Relaxed structures: Hf3TaC4

In Hf3TaC4, every Ta atom was replaced by Ti, Zr, Nb or Mo. Each began in the structure of Hf3TaC4, and the atoms and the lattice relaxed within its symmetry.

Hf3MoC4 (Pm-3m), relaxed in PBE (GPAW):
{"group": "Pm-3m", "cell": {"a": 4.578}, "sites": [["C", "1b", 0.5, 0.5, 0.5], ["C", "3d", 0, 0, 0.5], ["Hf", "3c", 0, 0.5, 0.5], ["Mo", "1a", 0, 0, 0]]}

Hf3ZrC4 (Pm-3m), held on the lattice of Hf3TaC4, relaxed in PBEsol (VASP):
{"group": "Pm-3m", "cell": {"a": 4.558}, "sites": [["C", "1b", 0.5, 0.5, 0.5], ["C", "3d", 0, 0, 0.5], ["Hf", "3c", 0, 0.5, 0.5], ["Zr", "1a", 0, 0, 0]]}
